Relaxed structures: W2C

In W2C, one W atom in 18 was replaced by Cd, In or Pb. All runs used one cell of 27 atoms, in which the atoms and the lattice relaxed.

Cd substituting for W in W2C (P-31m), 1 in 18, relaxed in r2SCAN:
27
Lattice="2.5833 4.5359 -4.7669 2.5833 -4.5359 -4.7669 -5.277 0 -4.8279" pbc="T T T"
W -1.877 -3.03 -10.788
W -1.815 0 -10.755
W 3.36 0 -10.827
W -1.877 3.03 -10.788
W 0.83 -1.601 -10.687
W 0.83 1.601 -10.687
C -0.019 0 -9.637
C 4.994 0 -9.628
W 1.699 0 -8.372
W -0.912 -1.443 -8.349
W -0.912 1.443 -8.349
C -2.694 -1.533 -7.199
C -2.694 1.533 -7.199
C -0.05 -2.925 -7.135
C 2.586 -1.484 -7.124
C 2.586 1.484 -7.124
C -0.05 2.925 -7.135
W -1.7 0 -6.07
W 0.861 -1.479 -5.916
W 0.861 1.479 -5.916
C -0.07 0 -4.719
Cd -3.445 0 -3.807
W 1.678 -2.989 -3.646
W -0.896 -1.582 -3.591
W -0.896 1.582 -3.591
W 1.678 2.989 -3.646
W 1.676 0 -3.549

Cd substituting for W in W2C (P-31m), 1 in 18, relaxed in PBEsol:
27
Lattice="2.5733 4.5107 -4.7579 2.5733 -4.5107 -4.7579 -5.2492 0 -4.8148" pbc="T T T"
W -1.861 -3.015 -10.763
W 3.353 0 -10.793
W -1.861 3.015 -10.763
W 0.828 -1.583 -10.676
W -1.799 0 -10.734
W 0.828 1.583 -10.676
C -0.018 0 -9.61
C 4.992 0 -9.594
W 1.692 0 -8.356
W -0.904 -1.439 -8.334
W -0.904 1.439 -8.334
C -2.677 -1.52 -7.182
C -2.677 1.52 -7.182
C -0.046 -2.919 -7.126
C 2.572 -1.478 -7.112
C 2.572 1.478 -7.112
C -0.046 2.919 -7.126
W -1.697 0 -6.051
W 0.856 -1.476 -5.905
W 0.856 1.476 -5.905
C -0.063 0 -4.717
Cd -3.426 0 -3.791
W 1.672 -2.978 -3.63
W -0.889 -1.566 -3.581
W -0.889 1.566 -3.581
W 1.672 2.978 -3.63
W 1.68 0 -3.55

Cd substituting for W in W2C (P-31m), 1 in 18, relaxed in r2SCAN+SOC:
27
Lattice="2.5808 4.5336 -4.7673 2.5808 -4.5336 -4.7673 -5.2748 0 -4.8299" pbc="T T T"
W -1.88 -3.028 -10.789
W -1.811 0 -10.76
W 3.358 0 -10.828
W -1.88 3.028 -10.789
W 0.825 -1.597 -10.694
W 0.825 1.597 -10.694
C -0.022 0 -9.637
C 4.989 0 -9.627
W -0.912 -1.444 -8.352
W 1.69 0 -8.369
W -0.912 1.444 -8.352
C -2.694 -1.53 -7.2
C -2.694 1.53 -7.2
C -0.05 -2.926 -7.137
C 2.582 -1.483 -7.125
C 2.582 1.483 -7.125
C -0.05 2.926 -7.137
W -1.702 0 -6.07
W 0.856 -1.476 -5.92
W 0.856 1.476 -5.92
C -0.071 0 -4.72
Cd -3.443 0 -3.81
W 1.68 -2.987 -3.643
W -0.894 -1.581 -3.592
W -0.894 1.581 -3.592
W 1.68 2.987 -3.643
W 1.675 0 -3.548

Cd substituting for W in W2C (P-31m), 1 in 18, relaxed in HSE06:
27
Lattice="2.573 4.518 -4.7532 2.573 -4.518 -4.7532 -5.2555 0 -4.8137" pbc="T T T"
W -1.869 -3.019 -10.758
W 3.349 0 -10.801
W -1.869 3.019 -10.758
W 0.827 -1.591 -10.66
W -1.808 0 -10.73
W 0.827 1.591 -10.66
C -0.017 0 -9.608
C 4.971 0 -9.606
W -0.908 -1.435 -8.323
W 1.695 0 -8.348
W -0.908 1.435 -8.323
C -2.682 -1.525 -7.176
C -2.682 1.525 -7.176
C -0.046 -2.909 -7.117
C 2.575 -1.478 -7.104
C 2.575 1.478 -7.104
C -0.046 2.909 -7.117
W -1.697 0 -6.052
W 0.861 -1.472 -5.902
W 0.861 1.472 -5.902
C -0.07 0 -4.709
Cd -3.446 0 -3.78
W 1.676 -2.98 -3.63
W -0.891 -1.579 -3.581
W -0.891 1.579 -3.581
W 1.676 2.98 -3.63
W 1.659 0 -3.533

In substituting for W in W2C (P-31m), 1 in 18, relaxed in r2SCAN:
27
Lattice="2.5837 4.5364 -4.7629 2.5837 -4.5364 -4.7629 -5.2882 0 -4.8297" pbc="T T T"
W -1.886 -3.022 -10.786
W 3.368 0 -10.81
W -1.886 3.022 -10.786
W 0.819 -1.577 -10.704
W -1.835 0 -10.743
W 0.819 1.577 -10.704
C -0.025 0 -9.638
C 4.988 0 -9.629
W 1.697 0 -8.376
W -0.92 -1.426 -8.342
W -0.92 1.426 -8.342
C -2.7 -1.527 -7.191
C -2.7 1.527 -7.191
C -0.041 -2.921 -7.137
C 2.586 -1.482 -7.123
C 2.586 1.482 -7.123
C -0.041 2.921 -7.137
W -1.725 0 -6.026
W 0.856 -1.48 -5.922
W 0.856 1.48 -5.922
C -0.052 0 -4.726
In -3.493 0 -3.776
W 1.679 -2.987 -3.638
W -0.896 -1.573 -3.599
W -0.896 1.573 -3.599
W 1.679 2.987 -3.638
W 1.678 0 -3.539

In substituting for W in W2C (P-31m), 1 in 18, relaxed in PBEsol:
27
Lattice="2.5733 4.5114 -4.7543 2.5733 -4.5114 -4.7543 -5.2628 0 -4.8187" pbc="T T T"
W -1.873 -3.008 -10.765
W 3.358 0 -10.78
W -1.873 3.008 -10.765
W 0.815 -1.562 -10.691
W -1.819 0 -10.724
W 0.815 1.562 -10.691
C -0.027 0 -9.61
C 4.981 0 -9.6
W 1.688 0 -8.36
W -0.915 -1.426 -8.329
W -0.915 1.426 -8.329
C -2.686 -1.515 -7.177
C -2.686 1.515 -7.177
C -0.039 -2.914 -7.126
C 2.572 -1.475 -7.111
C 2.572 1.475 -7.111
C -0.039 2.914 -7.126
W -1.72 0 -6.016
W 0.851 -1.476 -5.911
W 0.851 1.476 -5.911
C -0.05 0 -4.724
In -3.469 0 -3.769
W 1.672 -2.975 -3.623
W -0.888 -1.56 -3.588
W -0.888 1.56 -3.588
W 1.672 2.975 -3.623
W 1.679 0 -3.54

In substituting for W in W2C (P-31m), 1 in 18, relaxed in r2SCAN+SOC:
27
Lattice="2.582 4.5334 -4.7624 2.582 -4.5334 -4.7624 -5.2874 0 -4.8306" pbc="T T T"
W -1.888 -3.019 -10.785
W 3.365 0 -10.809
W -1.888 3.019 -10.785
W 0.815 -1.573 -10.708
W -1.834 0 -10.745
W 0.815 1.573 -10.708
C -0.028 0 -9.636
C 4.985 0 -9.63
W 1.694 0 -8.374
W -0.921 -1.426 -8.343
W -0.921 1.426 -8.343
C -2.7 -1.524 -7.19
C -2.7 1.524 -7.19
C -0.041 -2.921 -7.137
C 2.584 -1.482 -7.123
C 2.584 1.482 -7.123
C -0.041 2.921 -7.137
W -1.728 0 -6.022
W 0.852 -1.476 -5.925
W 0.852 1.476 -5.925
C -0.051 0 -4.725
In -3.495 0 -3.776
W 1.68 -2.986 -3.635
W -0.895 -1.571 -3.598
W -0.895 1.571 -3.598
W 1.68 2.986 -3.635
W 1.681 0 -3.54

In substituting for W in W2C (P-31m), 1 in 18, relaxed in HSE06:
27
Lattice="2.5744 4.518 -4.7489 2.5744 -4.518 -4.7489 -5.2648 0 -4.8131" pbc="T T T"
W -1.877 -3.011 -10.753
W 3.361 0 -10.778
W -1.877 3.011 -10.753
W 0.819 -1.567 -10.675
W -1.824 0 -10.718
W 0.819 1.567 -10.675
C -0.02 0 -9.609
C 4.971 0 -9.599
W -0.915 -1.416 -8.314
W 1.693 0 -8.35
W -0.915 1.416 -8.314
C -2.687 -1.519 -7.165
C -2.687 1.519 -7.165
C -0.036 -2.907 -7.118
C 2.576 -1.478 -7.103
C 2.576 1.478 -7.103
C -0.036 2.907 -7.118
W -1.717 0 -6.005
W 0.857 -1.476 -5.908
W 0.857 1.476 -5.908
C -0.049 0 -4.715
In -3.482 0 -3.755
W 1.677 -2.977 -3.62
W -0.892 -1.57 -3.589
W -0.892 1.57 -3.589
W 1.677 2.977 -3.62
W 1.662 0 -3.523

Pb substituting for W in W2C (P-31m), 1 in 18, relaxed in r2SCAN:
27
Lattice="2.5544 4.573 -4.7586 2.5544 -4.573 -4.7586 -5.3347 0 -4.8838" pbc="T T T"
W -1.986 -3.028 -10.881
W 3.251 0 -10.872
W -1.986 3.028 -10.881
W -1.916 0 -10.776
W 0.747 -1.624 -10.705
W 0.747 1.624 -10.705
C -0.074 0 -9.706
C 4.846 0 -9.737
W 1.668 0 -8.408
W -0.958 -1.381 -8.334
W -0.958 1.381 -8.334
C -2.756 -1.554 -7.245
C -2.756 1.554 -7.245
C -0.065 -2.863 -7.112
C 2.56 -1.465 -7.13
C 2.56 1.465 -7.13
C -0.065 2.863 -7.112
W -1.785 0 -6.02
W 0.84 -1.449 -5.913
W 0.84 1.449 -5.913
C -0.107 0 -4.694
Pb -3.617 0 -3.8
W 1.661 -3.008 -3.677
W 1.661 3.008 -3.677
W -0.915 -1.619 -3.605
W -0.915 1.619 -3.605
W 1.651 0 -3.514

Pb substituting for W in W2C (P-31m), 1 in 18, relaxed in PBEsol:
27
Lattice="2.547 4.5417 -4.7526 2.547 -4.5417 -4.7526 -5.3055 0 -4.8703" pbc="T T T"
W -1.968 -3.011 -10.855
W -1.968 3.011 -10.855
W -1.891 0 -10.759
W 3.254 0 -10.839
W 0.747 -1.599 -10.701
W 0.747 1.599 -10.701
C -0.071 0 -9.67
C 4.85 0 -9.699
W 1.659 0 -8.393
W -0.951 -1.388 -8.328
W -0.951 1.388 -8.328
C -2.738 -1.536 -7.227
C -2.738 1.536 -7.227
C -0.059 -2.859 -7.107
C 2.547 -1.458 -7.122
C 2.547 1.458 -7.122
C -0.059 2.859 -7.107
W -1.773 0 -6.019
W 0.838 -1.449 -5.905
W 0.838 1.449 -5.905
C -0.1 0 -4.701
Pb -3.575 0 -3.794
W 1.657 -2.992 -3.657
W 1.657 2.992 -3.657
W -0.904 -1.601 -3.598
W -0.904 1.601 -3.598
W 1.653 0 -3.517

Pb substituting for W in W2C (P-31m), 1 in 18, relaxed in r2SCAN+SOC:
27
Lattice="2.5521 4.5697 -4.758 2.5521 -4.5697 -4.758 -5.3341 0 -4.8854" pbc="T T T"
W -1.989 -3.027 -10.882
W 3.241 0 -10.873
W -1.989 3.027 -10.882
W -1.913 0 -10.781
W 0.743 -1.625 -10.705
W 0.743 1.625 -10.705
C -0.077 0 -9.708
C 4.837 0 -9.742
W 1.661 0 -8.405
W -0.959 -1.379 -8.333
W -0.959 1.379 -8.333
C -2.756 -1.552 -7.246
C -2.756 1.552 -7.246
C -0.066 -2.859 -7.11
C 2.557 -1.465 -7.132
C 2.557 1.465 -7.132
C -0.066 2.859 -7.11
W -1.789 0 -6.017
W 0.838 -1.442 -5.913
W 0.838 1.442 -5.913
C -0.108 0 -4.687
Pb -3.622 0 -3.806
W 1.663 -3.008 -3.676
W 1.663 3.008 -3.676
W -0.918 -1.619 -3.604
W -0.918 1.619 -3.604
W 1.657 0 -3.515

Pb substituting for W in W2C (P-31m), 1 in 18, relaxed in HSE06:
27
Lattice="2.5477 4.5478 -4.743 2.5477 -4.5478 -4.743 -5.311 0 -4.8625" pbc="T T T"
W -1.974 -3.015 -10.837
W 3.261 0 -10.826
W -1.974 3.015 -10.837
W 0.749 -1.596 -10.682
W -1.902 0 -10.747
W 0.749 1.596 -10.682
C -0.069 0 -9.663
C 4.842 0 -9.685
W 1.667 0 -8.377
W -0.953 -1.374 -8.305
W -0.953 1.374 -8.305
C -2.742 -1.541 -7.211
C -2.742 1.541 -7.211
C -0.059 -2.854 -7.097
C 2.549 -1.461 -7.106
C 2.549 1.461 -7.106
C -0.059 2.854 -7.097
W -1.779 0 -5.995
W 0.842 -1.452 -5.897
W 0.842 1.452 -5.897
C -0.098 0 -4.69
Pb -3.594 0 -3.781
W 1.661 -2.995 -3.649
W -0.91 -1.606 -3.593
W -0.91 1.606 -3.593
W 1.661 2.995 -3.649
W 1.638 0 -3.499
